Relaxed structures: ScTiH4

In ScTiH4, every Ti atom was replaced by Zr or Hf. Each began in the structure of ScTiH4, and the atoms and the lattice relaxed within its symmetry.

ScZrH4 (R-3m), held on the lattice of ScTiH4, relaxed in PBEsol (ABINIT):
{"group": "R-3m", "cell": {"a": 3.213, "c": 15.716}, "sites": [["H", "6c", 0, 0, 0.1237], ["H", "6c", 0, 0, 0.3741], ["Sc", "3a", 0, 0, 0], ["Zr", "3b", 0, 0, 0.5]]}
